Relaxed structures from a DFT study of interstitial F in CdS (F-43m)

They can include metastable forms and reference structures, such as a clean host or a free molecule. Learned potentials proposed many of the starting structures, and made any amorphous part.

A periodic cell (Cd27FS27, charge -1), relaxed in r2SCAN:
55
Lattice="-8.8163 0 8.8163 0 8.8163 8.8163 -8.8163 8.8163 0" pbc="T T T"
Cd -0.02 0.023 0.016
Cd -2.949 2.95 0.034
Cd -5.901 5.903 0.038
Cd -5.891 2.945 2.946
Cd -8.801 5.902 2.948
Cd -2.949 5.893 2.95
Cd -2.944 0.039 2.95
Cd -0.037 2.949 2.951
Cd -5.901 8.812 2.951
S -4.424 4.414 4.427
S -7.367 7.366 4.439
S -10.289 10.286 4.439
Cd -5.899 0.041 5.901
Cd -8.802 2.953 5.896
Cd -5.899 5.901 5.901
Cd -0.039 5.9 5.901
Cd -8.836 8.831 5.948
Cd -2.95 8.81 5.898
Cd -11.764 11.765 5.899
S -10.34 7.314 7.327
S -7.329 10.324 7.334
S -7.369 4.431 7.373
S -4.434 7.365 7.371
S -13.227 10.287 7.374
S -10.291 13.222 7.374
Cd -5.898 2.952 8.809
Cd -8.833 5.947 8.837
Cd -2.947 5.902 8.807
Cd -11.722 8.831 8.834
Cd -5.946 8.828 8.838
Cd -8.831 11.725 8.835
S -13.232 13.233 10.196
S -10.292 4.426 10.295
S -7.319 7.311 10.348
S -13.229 7.363 10.299
S -16.177 10.294 10.301
S -10.331 10.326 10.336
S -4.429 10.283 10.291
S -7.366 13.222 10.296
S -10.295 16.172 10.301
Cd -8.83 8.829 11.724
Cd -11.862 11.868 11.866
Cd -14.607 14.61 11.868
S -10.295 7.362 13.231
S -13.239 10.193 13.24
S -7.367 10.287 13.229
S -16.283 13.231 13.245
F -13.232 13.24 13.238
S -10.19 13.236 13.236
S -13.236 16.282 13.242
Cd -14.615 11.862 14.616
Cd -11.862 14.614 14.613
S -10.298 10.296 16.174
S -16.183 16.176 16.183
S -13.243 13.234 16.286

A periodic cell (Cd27FS27, charge +1), relaxed in r2SCAN:
55
Lattice="-8.8163 0 8.8163 0 8.8163 8.8163 -8.8163 8.8163 0" pbc="T T T"
Cd -5.915 5.926 0.015
Cd -2.958 0.051 2.92
Cd -5.881 2.961 2.936
Cd -8.798 5.929 2.907
Cd -2.886 5.809 2.968
Cd -0.11 3.068 3.062
Cd -5.452 8.41 3.368
S -4.383 4.366 4.438
S -10.255 10.252 4.421
S -7.334 7.267 4.506
Cd -11.783 5.933 5.85
Cd -8.783 8.826 5.92
Cd -11.713 11.728 5.903
Cd -5.918 11.798 5.92
Cd -5.85 5.795 5.952
S -4.404 7.347 7.343
S -10.292 7.355 7.332
S -7.398 4.383 7.369
S -13.195 10.243 7.355
S -7.338 10.296 7.368
S -10.274 13.228 7.359
Cd -0.285 8.768 8.528
Cd -5.72 3.051 8.697
Cd -8.828 5.932 8.807
Cd -2.92 5.904 8.816
Cd -11.702 8.823 8.842
Cd -5.874 8.819 8.814
Cd -8.8 11.78 8.831
Cd -3.025 11.819 8.797
S -16.534 10.604 9.911
S -10.286 4.404 10.235
S -13.14 7.281 10.289
S -7.358 7.362 10.275
S -10.264 10.296 10.292
S -4.424 10.308 10.272
S -7.343 13.247 10.293
S -13.214 13.263 10.296
S -10.282 16.213 10.272
F -15.9 9.198 10.642
Cd -5.889 5.929 11.744
Cd -11.71 11.797 11.716
Cd -8.821 8.818 11.759
S -10.295 7.35 13.229
S -7.363 10.307 13.208
S -13.23 10.384 13.219
S -16.155 13.264 13.232
S -10.303 13.3 13.186
S -13.24 16.206 13.203
Cd -11.802 8.836 14.65
Cd -8.835 11.817 14.608
Cd -8.822 5.902 14.708
Cd -5.898 8.861 14.665
S -10.419 10.414 16.031
S -13.266 13.301 16.143
S -16.178 16.211 16.161

A periodic cell (Cd27FS27, charge +1), relaxed in r2SCAN:
55
Lattice="-8.8163 0 8.8163 0 8.8163 8.8163 -8.8163 8.8163 0" pbc="T T T"
Cd -0.02 2.968 2.948
Cd -2.959 5.9 2.97
F -6.359 7.712 3.999
S -4.445 4.401 4.396
S -10.309 10.272 4.371
S -7.67 6.958 4.776
Cd -2.944 2.947 5.845
Cd -2.958 8.768 5.851
Cd -8.934 8.946 5.979
Cd -5.815 5.605 6.118
S -10.268 7.277 7.323
S -4.446 7.318 7.326
S -13.212 10.277 7.331
S -7.312 10.296 7.316
S -10.292 13.221 7.317
S -7.452 4.276 7.441
Cd -11.672 8.83 8.738
Cd -14.693 5.922 8.773
Cd -2.949 5.874 8.788
Cd -5.9 8.802 8.808
Cd -0.024 8.788 8.773
Cd -14.68 11.726 8.821
Cd -2.972 11.742 8.82
Cd -8.788 11.789 8.773
Cd -8.864 5.839 8.882
S -13.143 7.347 10.203
S -10.255 10.305 10.247
S -10.353 4.38 10.319
S -7.364 7.325 10.268
S -16.229 10.281 10.261
S -4.442 10.265 10.277
S -13.214 13.202 10.272
S -7.314 13.241 10.257
S -10.315 16.165 10.266
Cd -14.255 9.264 11.316
Cd -8.938 14.58 11.614
Cd -5.881 5.876 11.721
Cd -8.819 8.822 11.726
Cd -2.983 8.809 11.739
Cd -5.903 11.74 11.741
Cd -11.667 11.819 11.735
S -10.279 7.345 13.207
S -7.363 10.274 13.213
S -13.138 10.36 13.229
S -16.17 13.231 13.199
S -13.246 16.15 13.209
S -10.265 13.228 13.28
Cd -8.819 5.884 14.675
Cd -5.879 8.83 14.672
Cd -8.866 11.66 14.706
Cd -14.692 11.803 14.655
Cd -11.817 14.691 14.683
S -16.168 16.169 16.134
S -10.354 10.232 16.176
S -13.238 13.213 16.17

A periodic cell (Cd27FS27, charge +1), relaxed in r2SCAN:
55
Lattice="-8.8163 0 8.8163 0 8.8163 8.8163 -8.8163 8.8163 0" pbc="T T T"
Cd -8.854 11.754 2.989
S -4.375 4.406 4.34
S -7.357 7.449 4.296
S -10.321 10.26 4.41
Cd -5.449 6.348 5.43
Cd -2.921 2.972 5.864
Cd -14.7 8.799 5.902
Cd -8.81 8.847 5.864
F -7.077 5.012 6.466
S -10.262 7.334 7.321
S -13.197 10.282 7.319
S -7.361 10.296 7.333
S -10.281 13.233 7.331
S -4.389 7.389 7.387
S -7.738 4.021 7.687
Cd -11.706 8.831 8.788
Cd -5.939 8.846 8.816
Cd -8.828 11.768 8.802
Cd -11.729 14.689 8.802
Cd -8.86 17.567 8.829
Cd -14.551 11.652 8.916
Cd -3.045 11.734 8.851
Cd -8.973 5.969 8.981
S -13.222 7.379 10.239
S -16.249 10.321 10.238
S -10.349 4.347 10.31
S -7.345 7.328 10.3
S -10.269 10.285 10.282
S -4.478 10.259 10.327
S -13.208 13.239 10.296
S -7.364 13.231 10.272
S -10.318 16.136 10.327
Cd -14.694 8.914 11.641
Cd -11.747 5.919 11.691
Cd -11.728 11.765 11.745
Cd -8.806 8.829 11.756
Cd -2.988 8.803 11.767
Cd -5.946 11.774 11.756
Cd -14.699 14.685 11.781
Cd -8.812 14.678 11.758
S -10.302 7.358 13.202
S -13.237 10.301 13.188
S -16.179 13.215 13.224
S -10.284 13.219 13.249
S -7.358 10.275 13.257
S -13.239 16.136 13.254
Cd -9.047 11.531 14.625
Cd -8.828 5.896 14.664
Cd -11.784 8.833 14.651
Cd -14.702 11.76 14.682
Cd -11.774 14.678 14.722
S -10.402 10.199 16.243
S -13.251 13.214 16.167
S -16.187 16.155 16.161
Cd -14.707 14.708 17.623

A periodic cell (Cd27FS27, charge -1), relaxed in r2SCAN:
55
Lattice="-8.8163 0 8.8163 0 8.8163 8.8163 -8.8163 8.8163 0" pbc="T T T"
Cd -3.031 3.077 0.121
Cd -5.748 5.784 0.124
F -4.41 4.418 1.47
Cd -5.756 3.07 2.844
Cd -3.008 5.785 2.848
Cd -8.826 5.909 2.95
Cd -11.725 8.814 2.946
S -7.342 7.368 4.412
S -10.268 10.302 4.404
S -4.397 4.432 4.537
Cd -5.893 0.02 5.889
Cd -8.793 2.919 5.884
Cd -11.724 5.905 5.854
Cd -5.883 5.923 5.906
Cd -8.805 8.85 5.872
Cd -11.726 11.774 5.892
S -7.334 4.42 7.349
S -10.267 7.37 7.338
S -4.378 7.369 7.344
S -13.208 10.301 7.346
S -7.33 10.297 7.34
S -10.257 13.251 7.335
Cd -8.786 0.024 8.773
Cd -5.857 2.966 8.815
Cd -8.78 5.923 8.8
Cd -2.91 5.909 8.809
Cd -5.872 8.819 8.804
Cd -11.733 8.857 8.81
Cd -8.829 11.764 8.8
S -10.142 4.429 10.285
S -7.333 7.368 10.298
S -13.201 7.471 10.303
S -4.392 10.181 10.293
S -16.146 10.302 10.28
S -10.259 10.286 10.298
S -13.198 13.243 10.29
S -7.457 13.23 10.294
S -10.255 16.185 10.274
Cd -5.861 5.908 11.762
Cd -8.791 8.845 11.806
Cd -14.692 8.864 11.766
Cd -17.594 11.775 11.765
Cd -11.731 11.775 11.76
S -10.304 7.319 13.187
S -13.192 10.289 13.232
S -7.283 10.334 13.202
S -10.255 13.223 13.236
S -16.149 13.25 13.234
S -13.209 16.182 13.234
Cd -8.786 5.959 14.701
Cd -11.686 8.847 14.702
Cd -14.682 11.769 14.666
S -13.201 13.239 16.046
S -10.299 10.341 16.213
S -16.087 16.134 16.22

A periodic cell (Cd64FS64, charge -1), relaxed in r2SCAN:
129
Lattice="-11.755 0 11.755 0 11.755 11.755 -11.755 11.755 0" pbc="T T T"
Cd -5.865 5.869 0.028
Cd -8.829 8.833 0.03
Cd -2.94 0.001 2.94
S -4.405 4.407 4.405
S -7.346 7.346 4.405
S -10.286 10.287 4.406
S -13.223 13.225 4.404
Cd -5.864 0.035 5.864
Cd -5.876 5.879 5.875
Cd -0.031 5.869 5.865
Cd -14.66 8.833 5.863
Cd -8.816 8.819 5.875
Cd -11.756 11.761 5.879
Cd -14.691 14.695 5.879
Cd -8.829 14.667 5.865
S -7.346 4.406 7.346
S -10.286 7.347 7.346
S -4.405 7.346 7.347
S -7.346 10.287 7.346
S -13.214 10.302 7.354
S -16.146 13.233 7.354
S -10.301 13.217 7.355
S -13.232 16.147 7.354
Cd -8.828 0.035 8.828
Cd -14.661 5.869 8.826
Cd -8.817 5.878 8.817
Cd -11.76 8.821 8.818
Cd -5.876 8.819 8.816
Cd -0.031 8.831 8.828
Cd -14.716 11.735 8.839
Cd -8.818 11.764 8.818
Cd -17.63 14.69 8.818
Cd -11.733 14.719 8.84
Cd -5.865 14.666 8.826
Cd -14.688 17.632 8.818
S -16.21 10.239 10.238
S -10.241 16.208 10.241
S -10.287 4.407 10.287
S -7.346 7.346 10.287
S -13.215 7.355 10.301
S -10.286 10.288 10.287
S -4.406 10.287 10.286
S -19.094 13.234 10.301
S -13.224 13.223 10.282
S -7.354 13.217 10.3
S -16.16 16.161 10.288
S -13.232 19.094 10.301
Cd -14.716 8.844 11.731
Cd -17.609 11.735 11.73
Cd -8.84 14.718 11.732
Cd -11.732 17.612 11.732
Cd -11.753 0.001 11.752
Cd -14.697 2.946 11.75
Cd -11.757 5.883 11.757
Cd -8.818 8.821 11.76
Cd -11.759 11.761 11.76
Cd -5.88 11.761 11.755
Cd -20.569 14.695 11.757
Cd -14.689 14.691 11.76
Cd -17.63 17.632 11.761
Cd -14.692 20.571 11.756
S -13.224 4.405 13.223
S -16.147 7.355 13.231
S -10.301 7.355 13.216
S -19.094 10.302 13.232
S -13.223 10.28 13.225
S -7.353 10.302 13.215
S -22.044 13.225 13.224
S -16.168 13.223 13.225
S -10.28 13.223 13.225
S -4.403 13.225 13.222
S -19.094 16.148 13.216
S -7.353 16.147 13.231
S -13.224 16.167 13.225
S -16.146 19.094 13.215
S -10.3 19.094 13.232
S -13.224 22.044 13.224
Cd -11.752 2.945 14.696
Cd -14.691 5.883 14.69
Cd -8.828 5.869 14.662
Cd -17.63 8.821 14.686
Cd -11.731 8.844 14.718
Cd -5.864 8.833 14.661
Cd -8.839 11.734 14.718
Cd -20.568 11.76 14.691
Cd -14.689 11.762 14.689
Cd -17.609 14.72 14.716
Cd -11.759 14.691 14.689
Cd -5.879 14.695 14.69
Cd -14.716 17.612 14.716
Cd -8.818 17.632 14.686
Cd -11.756 20.572 14.69
S -19.099 19.103 16.033
S -13.232 7.355 16.147
S -19.094 13.217 16.148
S -7.353 13.234 16.146
S -13.214 19.094 16.146
S -10.236 10.238 16.212
S -16.161 10.287 16.161
S -13.223 13.223 16.168
S -22.043 16.161 16.16
S -16.208 16.209 16.208
S -10.286 16.161 16.159
S -16.158 22.045 16.159
Cd -14.688 8.821 17.629
Cd -11.73 11.734 17.609
Cd -17.63 11.764 17.629
Cd -14.715 14.719 17.607
Cd -8.818 14.69 17.629
Cd -11.759 17.632 17.629
Cd -17.735 17.741 17.735
Cd -20.465 20.469 17.737
S -13.233 10.301 19.094
S -16.147 13.217 19.093
S -10.301 13.234 19.094
S -19.102 16.037 19.101
S -13.215 16.148 19.093
S -22.168 19.102 19.103
F -19.099 19.106 19.099
S -16.033 19.104 19.099
S -19.101 22.171 19.102
Cd -20.468 17.738 20.468
Cd -17.736 20.47 20.466
Cd -14.692 11.76 20.567
Cd -11.757 14.695 20.568
S -13.225 13.225 22.043
S -16.159 16.162 22.041
S -22.045 22.045 22.043
S -19.104 19.103 22.167

A periodic cell (Cd64FS64, charge +1), relaxed in r2SCAN:
129
Lattice="-11.755 0 11.755 0 11.755 11.755 -11.755 11.755 0" pbc="T T T"
Cd -2.943 2.941 0.011
Cd -2.937 5.898 2.97
F -6.356 7.713 4.02
S -4.424 4.409 4.414
S -10.291 10.292 4.393
S -13.225 13.223 4.398
S -7.662 6.966 4.793
Cd -14.69 8.821 5.878
Cd -2.934 8.787 5.869
Cd -17.62 11.75 5.882
Cd -11.763 11.777 5.878
Cd -14.675 14.688 5.871
Cd -8.94 8.951 6.016
Cd -5.789 5.603 6.149
S -4.423 7.333 7.345
S -13.204 10.278 7.342
S -7.305 10.303 7.338
S -16.143 13.218 7.345
S -10.273 13.225 7.339
S -13.221 16.165 7.341
S -10.281 7.299 7.367
S -7.412 4.27 7.481
Cd -11.76 2.922 8.837
Cd -14.693 5.877 8.814
Cd -17.608 8.83 8.803
Cd -11.73 8.828 8.812
Cd -5.882 8.807 8.835
Cd -0.002 8.815 8.81
Cd -14.665 11.76 8.809
Cd -8.794 11.78 8.814
Cd -2.941 11.751 8.822
Cd -11.742 14.702 8.808
Cd -14.677 17.631 8.824
Cd -8.834 5.853 8.889
Cd -17.587 14.618 8.89
S -10.304 4.379 10.325
S -13.166 7.318 10.254
S -7.343 7.337 10.293
S -16.137 10.288 10.285
S -10.255 10.29 10.271
S -4.414 10.277 10.285
S -19.121 13.199 10.309
S -13.202 13.228 10.281
S -7.325 13.23 10.284
S -16.144 16.157 10.294
S -10.274 16.168 10.283
S -13.227 19.105 10.285
Cd -17.619 5.911 11.719
Cd -14.578 8.835 11.67
Cd -17.608 11.784 11.726
Cd -11.712 11.776 11.738
Cd -8.794 14.703 11.737
Cd -11.766 17.627 11.734
Cd -11.754 5.863 11.792
Cd -8.812 8.817 11.761
Cd -2.945 8.816 11.756
Cd -5.875 11.751 11.759
Cd -0.009 11.753 11.76
Cd -20.567 14.685 11.78
Cd -14.666 14.695 11.756
Cd -17.621 17.627 11.76
S -16.067 7.356 13.142
S -13.25 4.413 13.248
S -10.277 7.344 13.228
S -19.134 10.322 13.189
S -13.187 10.304 13.211
S -7.342 10.281 13.226
S -22.054 13.219 13.233
S -16.138 13.218 13.225
S -10.254 13.24 13.222
S -4.415 13.224 13.231
S -19.092 16.16 13.226
S -13.206 16.163 13.232
S -7.308 16.179 13.211
S -16.159 19.097 13.227
S -10.293 19.111 13.215
S -13.23 22.034 13.227
Cd -17.18 9.268 14.263
Cd -8.944 17.498 14.571
Cd -11.758 2.952 14.694
Cd -11.737 8.824 14.688
Cd -8.812 11.747 14.692
Cd -20.575 11.798 14.713
Cd -14.575 11.845 14.686
Cd -2.945 11.753 14.693
Cd -17.608 14.707 14.683
Cd -11.73 14.701 14.688
Cd -5.886 14.675 14.701
Cd -20.56 17.635 14.696
Cd -14.691 17.632 14.691
Cd -17.628 20.57 14.695
Cd -11.779 20.569 14.695
S -13.208 7.35 16.163
S -10.277 10.283 16.167
S -16.063 10.378 16.173
S -19.092 13.245 16.156
S -7.344 13.214 16.17
S -13.164 13.26 16.201
S -10.286 16.141 16.217
S -22.037 16.165 16.159
S -16.151 16.163 16.166
S -19.094 19.1 16.165
S -13.221 19.097 16.167
S -16.158 22.036 16.165
Cd -17.618 11.805 17.616
Cd -20.568 14.713 17.634
Cd -14.69 14.705 17.642
Cd -23.495 17.632 17.636
Cd -17.625 17.637 17.63
Cd -11.793 17.626 17.646
Cd -20.561 20.57 17.632
Cd -11.753 11.719 17.653
Cd -8.836 14.618 17.657
S -13.248 10.264 19.105
S -16.152 13.23 19.108
S -10.305 13.185 19.135
S -19.092 16.166 19.101
S -13.218 16.15 19.122
S -22.036 19.106 19.102
S -16.151 19.1 19.101
S -19.092 22.039 19.102
Cd -17.621 14.709 20.57
Cd -20.568 17.636 20.558
Cd -20.567 23.483 20.583
S -16.154 16.168 22.046
S -19.091 19.113 22.021
S -22.054 22.03 22.049
S -13.24 13.216 22.055
Cd -20.575 20.553 23.473

A periodic cell (Cd64FS64, charge -1), relaxed in r2SCAN:
129
Lattice="-11.755 0 11.755 0 11.755 11.755 -11.755 11.755 0" pbc="T T T"
Cd -3.047 3.043 0.106
Cd -5.772 5.767 0.111
F -4.418 4.402 1.465
Cd -5.776 3.042 2.835
Cd -3.038 5.776 2.841
Cd -8.82 11.753 2.932
S -7.357 7.348 4.409
S -10.288 10.284 4.408
S -13.223 13.219 4.407
S -4.412 4.409 4.535
Cd -5.896 5.894 5.907
Cd -8.819 8.816 5.873
Cd -11.759 11.758 5.872
Cd -5.877 11.753 5.876
Cd -14.683 14.682 5.904
Cd -8.82 14.696 5.876
S -10.288 7.348 7.345
S -13.223 10.284 7.343
S -7.353 10.283 7.343
S -10.287 13.218 7.343
S -7.366 4.399 7.353
S -4.404 7.361 7.353
S -16.172 13.206 7.351
S -13.21 16.168 7.351
Cd -5.881 2.937 8.805
Cd -8.821 5.876 8.812
Cd -2.939 5.879 8.805
Cd -11.76 8.815 8.815
Cd -5.878 8.82 8.811
Cd -14.7 11.752 8.811
Cd -8.816 11.757 8.815
Cd -11.756 14.695 8.81
S -10.28 4.398 10.268
S -13.224 7.348 10.277
S -7.35 7.346 10.281
S -16.173 10.29 10.268
S -10.288 10.283 10.278
S -4.401 10.275 10.267
S -19.105 13.221 10.28
S -13.226 13.219 10.28
S -7.351 13.218 10.278
S -16.165 16.161 10.279
S -10.296 16.167 10.266
S -13.225 19.101 10.278
Cd -8.823 2.937 11.749
Cd -11.728 5.893 11.737
Cd -14.686 8.845 11.741
Cd -2.938 8.822 11.748
Cd -17.637 11.749 11.749
Cd -5.892 11.725 11.739
Cd -8.851 14.679 11.738
Cd -11.752 17.634 11.748
Cd -5.88 5.879 11.75
Cd -8.82 8.819 11.753
Cd -11.757 11.751 11.754
Cd -14.695 14.692 11.75
S -13.101 4.409 13.223
S -10.279 7.36 13.228
S -16.162 7.469 13.229
S -19.119 10.291 13.214
S -13.211 10.29 13.229
S -7.364 10.274 13.228
S -4.411 13.092 13.224
S -22.034 13.207 13.213
S -16.165 13.219 13.221
S -10.297 13.204 13.228
S -19.105 16.161 13.221
S -13.224 16.16 13.221
S -7.481 16.156 13.226
S -16.164 19.101 13.221
S -10.297 19.114 13.213
S -13.209 22.029 13.213
Cd -8.824 5.88 14.692
Cd -17.649 8.847 14.704
Cd -11.779 8.794 14.714
Cd -5.881 8.823 14.692
Cd -14.694 11.747 14.693
Cd -8.795 11.778 14.714
Cd -23.48 14.683 14.702
Cd -17.636 14.692 14.692
Cd -11.752 14.69 14.692
Cd -14.694 17.634 14.692
Cd -8.853 17.643 14.703
Cd -11.754 20.573 14.688
Cd -14.681 23.477 14.703
S -13.268 7.301 16.119
S -7.305 13.265 16.119
S -16.158 10.291 16.177
S -10.286 10.282 16.156
S -19.105 13.22 16.161
S -13.224 13.217 16.161
S -22.033 16.169 16.176
S -16.164 16.16 16.161
S -10.298 16.151 16.177
S -19.105 19.101 16.161
S -13.223 19.101 16.162
S -16.171 22.029 16.176
Cd -11.774 5.903 17.61
Cd -14.673 8.795 17.608
Cd -8.821 8.821 17.634
Cd -11.751 11.749 17.635
Cd -5.903 11.775 17.608
Cd -14.692 14.69 17.633
Cd -8.798 14.669 17.608
Cd -17.637 17.635 17.633
Cd -11.755 17.63 17.632
Cd -14.697 20.572 17.632
S -13.23 10.283 19.1
S -16.156 13.205 19.09
S -10.287 13.225 19.101
S -19.118 16.167 19.089
S -13.21 16.151 19.09
S -22.037 19.094 19.103
S -16.171 19.113 19.089
S -19.097 22.035 19.102
Cd -17.645 14.681 20.536
Cd -14.683 17.642 20.536
Cd -11.751 8.821 20.564
Cd -8.821 11.749 20.564
Cd -14.67 11.779 20.591
Cd -11.78 14.669 20.591
Cd -20.546 17.655 20.594
Cd -17.657 20.543 20.593
S -16.163 16.159 21.911
S -22.04 22.036 22.043
S -13.27 13.267 22.084
S -19.053 19.049 22.089
Cd -11.778 11.777 23.481
Cd -20.549 20.545 23.483

A periodic cell (Cd27FS27, charge +1), relaxed in r2SCAN:
55
Lattice="-8.8163 0 8.8163 0 8.8163 8.8163 -8.8163 8.8163 0" pbc="T T T"
Cd -5.91 5.942 0.031
Cd -0.018 0.051 0.065
Cd -2.955 2.959 0.086
Cd -5.975 8.681 2.806
Cd -2.944 5.848 2.95
Cd -5.905 2.975 2.962
Cd -8.818 5.9 2.975
Cd -11.771 8.833 2.978
Cd -8.839 11.766 3.003
S -4.419 4.417 4.428
S -7.333 7.349 4.442
S -10.31 10.296 4.449
Cd -5.895 0.026 5.907
Cd -8.788 2.952 5.907
Cd -2.957 2.972 5.908
Cd -5.874 5.875 5.909
Cd -0.118 6.022 5.909
Cd -8.866 8.798 5.865
Cd -2.868 8.787 6.062
Cd -6.328 12.165 6.333
S -10.277 7.283 7.333
S -7.328 4.402 7.379
S -4.439 7.361 7.39
S -7.378 10.215 7.391
S -13.224 10.288 7.365
S -10.315 13.269 7.374
Cd -8.804 5.875 8.839
Cd -11.741 8.793 8.751
Cd -14.673 11.762 8.836
Cd -8.825 11.795 8.8
Cd -2.962 5.919 8.869
Cd -5.874 8.817 8.909
S -10.197 10.206 10.195
S -10.264 4.407 10.321
S -13.175 7.324 10.264
S -7.322 7.292 10.33
S -16.16 10.328 10.336
S -4.424 10.299 10.34
S -13.221 13.216 10.329
S -7.366 13.243 10.293
S -10.29 16.181 10.331
Cd -11.486 11.868 11.53
Cd -8.762 8.813 11.761
Cd -14.674 14.681 11.831
S -12.868 9.997 12.86
S -10.367 7.431 13.192
S -7.352 10.292 13.243
S -10.275 13.211 13.254
S -16.284 13.331 13.277
S -13.236 16.176 13.267
F -13.811 11.312 13.375
Cd -11.788 14.683 14.682
S -10.283 10.346 16.224
S -13.219 13.257 16.244
S -16.203 16.21 16.2

A periodic cell (Cd64FS64, charge +1), relaxed in r2SCAN:
129
Lattice="-11.755 0 11.755 0 11.755 11.755 -11.755 11.755 0" pbc="T T T"
Cd -5.871 2.937 2.939
Cd -0.007 2.944 2.937
Cd -2.938 5.859 2.933
Cd -5.923 8.797 2.903
Cd -8.837 11.775 2.94
S -4.403 4.405 4.405
S -7.345 7.322 4.392
S -10.293 10.293 4.402
S -13.231 13.229 4.401
Cd -8.817 8.812 5.838
Cd -2.94 2.936 5.877
Cd -5.881 5.865 5.874
Cd -2.946 8.814 5.928
Cd -17.622 11.759 5.879
Cd -11.757 11.77 5.865
Cd -5.929 11.775 5.889
Cd -11.763 17.633 5.902
S -7.338 4.387 7.343
S -10.264 7.315 7.295
S -13.223 10.285 7.331
S -7.342 10.261 7.314
S -10.303 13.252 7.338
S -4.418 7.33 7.352
S -16.152 13.217 7.354
S -13.241 16.167 7.352
Cd -11.738 8.79 8.728
Cd -8.759 11.802 8.726
Cd -8.809 5.869 8.793
Cd -17.643 8.837 8.824
Cd -5.877 8.823 8.808
Cd -20.575 11.762 8.83
Cd -14.676 11.75 8.8
Cd -2.963 11.776 8.819
Cd -17.626 14.686 8.82
Cd -11.769 14.721 8.818
Cd -14.706 17.63 8.834
Cd -8.825 17.646 8.825
Cd -11.764 20.572 8.834
S -10.169 10.222 10.139
S -13.186 7.297 10.203
S -10.281 4.408 10.267
S -7.335 7.33 10.26
S -16.162 10.314 10.304
S -4.42 10.291 10.278
S -19.1 13.224 10.293
S -13.218 13.209 10.299
S -7.352 13.236 10.273
S -16.152 16.136 10.298
S -10.293 16.168 10.294
S -13.237 19.102 10.292
Cd -11.475 11.851 11.488
Cd -14.79 8.648 11.579
Cd -8.832 2.936 11.742
Cd -11.763 5.841 11.732
Cd -5.859 5.883 11.734
Cd -8.766 8.811 11.729
Cd -5.883 11.768 11.742
Cd -2.952 14.694 11.746
Cd -5.893 17.62 11.745
Cd -2.948 8.831 11.752
Cd -17.665 11.756 11.78
Cd -0.014 11.763 11.752
Cd -14.679 14.688 11.781
Cd -8.803 14.716 11.751
Cd -11.763 17.644 11.757
Cd -8.839 20.569 11.75
S -12.86 9.975 12.837
S -13.232 4.407 13.214
S -16.162 7.338 13.221
S -10.336 7.399 13.17
S -19.128 10.287 13.229
S -7.347 10.287 13.213
S -22.052 13.233 13.217
S -10.277 13.211 13.216
S -4.415 13.225 13.216
S -16.281 13.332 13.235
S -19.177 16.242 13.187
S -13.234 16.171 13.231
S -7.343 16.16 13.229
S -16.172 19.108 13.217
S -10.293 19.1 13.229
S -13.232 22.046 13.22
F -13.807 11.277 13.361
Cd -8.872 5.94 14.68
Cd -5.878 8.822 14.691
Cd -8.787 11.758 14.688
Cd -2.945 11.761 14.687
Cd -11.772 14.69 14.662
Cd -17.758 14.829 14.7
Cd -8.834 17.62 14.687
Cd -14.71 17.651 14.693
Cd -11.764 20.583 14.686
Cd -11.661 8.748 14.86
Cd -15.142 12.178 15.113
S -10.289 16.125 16.14
S -22.062 16.195 16.148
S -13.255 7.347 16.183
S -16.218 10.242 16.193
S -10.278 10.334 16.198
S -7.339 13.22 16.163
S -19.124 13.253 16.161
S -13.219 13.274 16.222
S -16.192 16.192 16.169
S -19.134 19.128 16.154
S -13.229 19.104 16.154
S -16.167 22.043 16.157
Cd -20.598 14.733 17.628
Cd -8.814 14.689 17.628
Cd -11.749 17.623 17.586
Cd -17.666 17.672 17.636
Cd -14.7 20.574 17.618
Cd -11.772 11.765 17.691
Cd -14.716 14.772 17.672
Cd -20.567 20.588 17.664
S -13.241 10.288 19.122
S -16.177 13.233 19.08
S -10.282 13.23 19.111
S -19.117 16.181 19.099
S -13.204 16.181 19.098
S -22.051 19.112 19.108
S -16.18 19.124 19.102
S -19.099 22.059 19.113
Cd -14.724 17.613 20.528
Cd -17.646 14.708 20.556
Cd -11.761 14.695 20.572
S -13.235 13.23 22.033
S -16.171 16.165 22.029
S -19.102 19.111 22.046
S -22.05 22.046 22.043

A periodic cell (Cd27FS27, charge +1), relaxed in r2SCAN:
55
Lattice="-8.8163 0 8.8163 0 8.8163 8.8163 -8.8163 8.8163 0" pbc="T T T"
Cd -5.865 2.967 2.943
Cd -11.719 8.819 2.912
Cd -5.931 8.785 2.927
S -4.417 4.434 4.414
S -7.405 7.344 4.423
S -10.283 10.292 4.408
Cd -8.622 9.054 5.815
Cd -2.938 2.968 5.86
Cd -5.898 5.906 5.875
F -10.345 6.522 6.49
S -7.4 4.428 7.322
S -4.411 7.354 7.324
S -13.283 10.3 7.274
S -10.281 13.224 7.325
S -7.239 10.368 7.408
S -9.943 7.689 7.681
Cd -11.713 2.922 8.797
Cd -5.935 2.937 8.769
Cd -2.958 5.871 8.773
Cd -5.793 8.847 8.83
Cd -0.022 8.8 8.791
Cd -8.804 11.815 8.805
Cd -5.939 14.689 8.789
Cd -11.979 8.892 8.855
Cd -8.638 5.814 9.016
S -10.232 10.183 10.162
S -13.229 13.176 10.225
S -10.285 4.411 10.281
S -13.275 7.304 10.279
S -7.249 7.407 10.334
S -16.183 10.261 10.256
S -4.367 10.32 10.31
S -7.356 13.235 10.308
S -10.309 16.143 10.254
Cd -11.762 11.625 11.592
Cd -8.816 2.925 11.729
Cd -11.758 5.887 11.749
Cd -14.673 14.65 11.71
Cd -8.865 14.71 11.737
Cd -8.795 8.822 11.77
S -10.315 13.091 13.079
S -10.283 7.347 13.194
S -13.234 10.257 13.159
S -7.357 10.315 13.21
S -16.151 13.206 13.19
S -13.264 16.19 13.164
Cd -12.167 14.261 14.24
Cd -8.824 5.865 14.642
Cd -11.771 8.815 14.648
Cd -14.671 11.75 14.641
Cd -5.946 8.802 14.663
Cd -8.859 11.753 14.683
S -10.299 10.259 16.132
S -16.193 16.14 16.13
S -13.243 13.191 16.182
